Relaxed structures: Cu2O

The amount of Be in Cu2O was varied, by putting it in place of one Cu atom in cells of 48, 24 and 12 atoms. In each cell the atoms and the lattice relaxed.

Be substituting for Cu in Cu2O (Pn-3m), 3.12% Be, relaxed in r2SCAN:
48
Lattice="8.4373 -0.0361 -0.0717 -0.0361 8.4364 -0.07 -0.0714 -0.0697 8.5137" pbc="T T T"
O 4.198 0.013 0.006
O 0.017 4.194 0.007
O 0.037 0.031 0.12
Cu 7.373 1.057 1.049
Cu 5.172 3.17 0.963
Cu 3.177 5.166 0.962
Cu 7.369 5.23 0.985
Cu 1.064 7.365 1.049
Cu 5.235 7.364 0.986
Cu 3.206 1.102 1.142
Cu 1.106 3.201 1.143
O 6.244 2.104 2.035
O 2.111 6.236 2.035
O 6.25 6.244 2.058
O 2.282 2.278 2.306
Be 3.319 3.312 2.713
Cu 5.105 5.099 2.99
Cu 5.313 0.956 3.136
Cu 7.334 3.129 3.093
Cu 0.96 5.309 3.137
Cu 3.134 7.328 3.093
Cu 7.339 7.335 3.085
Cu 1.145 1.143 3.284
O 3.936 3.933 3.954
O 4.224 -0.053 4.225
O -0.051 4.222 4.226
O 0.024 0.022 4.259
Cu 7.327 1.013 5.238
Cu 5.048 3.004 5.155
Cu 3.006 5.043 5.155
Cu 7.334 5.236 5.213
Cu 1.016 7.323 5.239
Cu 5.24 7.333 5.215
Cu 3.094 0.885 5.334
Cu 0.888 3.091 5.335
O 1.955 1.952 6.31
O 6.191 2.054 6.275
O 2.058 6.187 6.275
O 6.298 6.295 6.28
Cu 3.071 3.067 7.24
Cu 7.294 3.08 7.346
Cu 5.208 5.204 7.26
Cu 3.083 7.29 7.348
Cu 5.163 0.982 7.385
Cu 0.986 5.16 7.386
Cu 7.331 7.325 7.388
Cu 0.972 0.968 7.49
O 4.139 4.134 8.276

Be substituting for Cu in Cu2O (Pn-3m), 3.12% Be, relaxed in PBEsol:
48
Lattice="8.3922 -0.0185 -0.0724 -0.0185 8.3926 -0.0686 -0.0724 -0.0686 8.4573" pbc="T T T"
O 4.177 0.021 0.002
O 0.025 4.174 0.004
O 0.041 0.036 0.161
Cu 5.146 3.167 0.923
Cu 3.172 5.141 0.922
Cu 7.342 5.222 0.983
Cu 5.225 7.338 0.984
Cu 3.178 1.096 1.129
Cu 7.325 1.08 1.062
Cu 1.099 3.174 1.131
Cu 1.085 7.318 1.064
O 6.191 2.126 2.025
O 2.132 6.183 2.026
O 6.233 6.229 2.058
O 2.259 2.254 2.29
Be 3.31 3.302 2.647
Cu 5.094 5.09 2.978
Cu 5.285 0.962 3.115
Cu 7.292 3.136 3.074
Cu 0.964 5.283 3.118
Cu 3.138 7.286 3.074
Cu 7.315 7.313 3.083
Cu 1.134 1.133 3.267
O 3.922 3.92 3.9
O 4.181 8.348 4.125
O 0.024 0.024 4.246
O -0.044 4.2 4.198
Cu 5.019 3.006 5.102
Cu 3.009 5.019 5.102
Cu 7.281 1.032 5.208
Cu 7.318 5.239 5.185
Cu 1.034 7.28 5.21
Cu 5.237 7.317 5.185
Cu 3.074 0.868 5.313
Cu 0.869 3.073 5.315
O 6.148 2.073 6.232
O 2.075 6.146 6.233
O 1.929 1.927 6.272
O 6.3 6.3 6.252
Cu 3.05 3.048 7.171
Cu 5.206 5.205 7.205
Cu 5.129 0.996 7.332
Cu 7.253 3.09 7.294
Cu 0.998 5.128 7.333
Cu 3.091 7.252 7.295
Cu 7.32 7.319 7.366
Cu 0.963 0.962 7.468
O 4.124 4.122 8.177

Be substituting for Cu in Cu2O (Pn-3m), 3.12% Be, relaxed in r2SCAN+D3(BJ)-ATM:
48
Lattice="8.4058 -0.0242 -0.0775 -0.0243 8.4063 -0.0782 -0.0773 -0.0781 8.4862" pbc="T T T"
O 4.181 0.022 0.004
O 0.027 4.175 0.003
O 0.033 0.025 0.127
Cu 5.15 3.171 0.949
Cu 7.342 1.066 1.04
Cu 3.177 5.146 0.95
Cu 7.347 5.218 0.972
Cu 1.073 7.336 1.041
Cu 5.223 7.342 0.972
Cu 3.188 1.101 1.141
Cu 1.106 3.183 1.14
O 6.217 2.11 2.021
O 2.117 6.211 2.024
O 6.229 6.224 2.044
O 2.278 2.273 2.306
Be 3.319 3.315 2.681
Cu 5.093 5.087 2.984
Cu 5.299 0.959 3.12
Cu 7.314 3.126 3.071
Cu 0.963 5.294 3.121
Cu 3.131 7.311 3.072
Cu 7.319 7.314 3.061
Cu 1.145 1.14 3.273
O 3.924 3.919 3.935
O 0.025 0.019 4.237
O 4.207 -0.041 4.205
O -0.039 4.203 4.204
Cu 5.029 2.998 5.135
Cu 3.001 5.024 5.135
Cu 7.297 1.013 5.213
Cu 7.309 5.221 5.178
Cu 1.017 7.293 5.213
Cu 5.225 7.308 5.179
Cu 3.077 0.879 5.319
Cu 0.882 3.074 5.318
O 6.279 6.276 6.244
O 1.935 1.932 6.293
O 6.165 2.046 6.251
O 2.051 6.16 6.251
Cu 3.054 3.05 7.205
Cu 5.19 5.186 7.215
Cu 7.266 3.069 7.317
Cu 3.074 7.261 7.316
Cu 7.308 7.301 7.35
Cu 5.139 0.978 7.359
Cu 0.984 5.134 7.359
Cu 0.958 0.953 7.475
O 4.124 4.119 8.225

Be substituting for Cu in Cu2O (Pn-3m), 6.25% Be, relaxed in r2SCAN:
24
Lattice="4.157 4.1757 4.1766 -4.254 4.2054 -4.1093 -4.2543 -4.1083 4.2065" pbc="T T T"
Cu -1.098 3.149 -1
Cu -3.185 1.024 -0.942
Cu -3.106 5.388 -0.89
O -4.442 0.129 0.139
O -0.017 4.144 0.11
Cu -1.171 0.929 0.937
Cu -3.183 -0.952 1.033
Cu -3.163 3.184 1.019
Cu 1.144 3.212 1.195
Cu -1.13 5.157 1.205
Cu -5.295 1.276 1.287
O -2.134 2.05 2.06
O -2.247 6.283 2.179
O -6.17 2.436 2.445
Cu -3.348 5.147 3.128
Cu -1.097 -1.009 3.159
Cu -3.163 1.009 3.194
Cu -1.269 3.203 3.213
Be 2.685 3.382 3.399
O -4.53 4.05 4.061
O -0.016 0.101 4.153
Cu -1.129 1.195 5.167
Cu -3.347 3.123 5.162
O -2.247 2.167 6.294

Be substituting for Cu in Cu2O (Pn-3m), 6.25% Be, relaxed in r2SCAN+D3(BJ)-ATM:
24
Lattice="4.1421 4.1737 4.1739 -4.2438 4.1681 -4.0664 -4.2437 -4.066 4.1681" pbc="T T T"
Cu -1.094 3.129 -0.981
Cu -3.183 1.01 -0.924
Cu -3.106 5.364 -0.865
O -4.458 0.136 0.146
O -0.026 4.124 0.132
Cu -1.14 0.933 0.942
Cu -3.183 -0.934 1.02
Cu -3.155 3.173 1.028
Cu 1.138 3.192 1.206
Cu -1.128 5.138 1.227
Cu -5.287 1.286 1.296
O -2.115 2.043 2.053
O -2.239 6.269 2.192
O -6.143 2.446 2.455
Cu -1.094 -0.99 3.139
Cu -3.344 5.142 3.136
Cu -3.155 1.018 3.182
Cu -1.279 3.203 3.213
Be 2.66 3.393 3.403
O -0.025 0.122 4.133
O -4.526 4.051 4.06
Cu -1.127 1.217 5.148
Cu -3.343 3.127 5.152
O -2.239 2.182 6.279

Be substituting for Cu in Cu2O (Pn-3m), 12.5% Be, relaxed in r2SCAN:
12
Lattice="4.1216 -0.5091 3.8403 -0.5091 4.1216 3.8403 0.2578 -4.373 4.0902" pbc="T T T"
Cu 0.736 1.011 2.917
Cu 3.072 0.522 4.672
Cu 0.917 -1.209 4.932
Cu 0.716 2.797 5.003
O 1.837 1.455 5.659
O 2.145 -2.238 6.001
Cu 2.907 2.453 6.758
Be 3.347 -1.851 6.881
Cu 0.334 1.161 6.882
O 3.734 -0.65 7.763
O 0.041 -0.341 8.106
Cu 2.705 0.58 8.831

Be substituting for Cu in Cu2O (Pn-3m), 12.5% Be, relaxed in PBEsol:
12
Lattice="4.0982 -0.5167 3.8297 -0.516 4.0985 3.829 0.2737 -4.3422 4.073" pbc="T T T"
Cu 0.741 0.992 2.908
Cu 3.039 0.519 4.631
Cu 0.921 -1.198 4.913
Cu 0.696 2.794 5.016
O 1.82 1.441 5.633
O 2.14 -2.226 5.965
Cu 2.886 2.43 6.736
Be 3.345 -1.853 6.859
Cu 0.343 1.149 6.859
O 3.716 -0.65 7.755
O 0.051 -0.33 8.081
Cu 2.687 0.57 8.805

Be substituting for Cu in Cu2O (Pn-3m), 12.5% Be, relaxed in r2SCAN+D3(BJ)-ATM:
12
Lattice="4.0983 -0.5299 3.8126 -0.5293 4.0985 3.8121 0.2669 -4.362 4.0745" pbc="T T T"
Cu 0.724 0.998 2.897
Cu 3.052 0.488 4.63
Cu 0.906 -1.198 4.911
Cu 0.704 2.769 4.977
O 1.811 1.407 5.618
O 2.127 -2.239 5.959
Cu 2.884 2.408 6.709
Be 3.328 -1.869 6.84
Cu 0.305 1.154 6.841
O 3.698 -0.669 7.723
O 0.053 -0.352 8.063
Cu 2.657 0.554 8.77
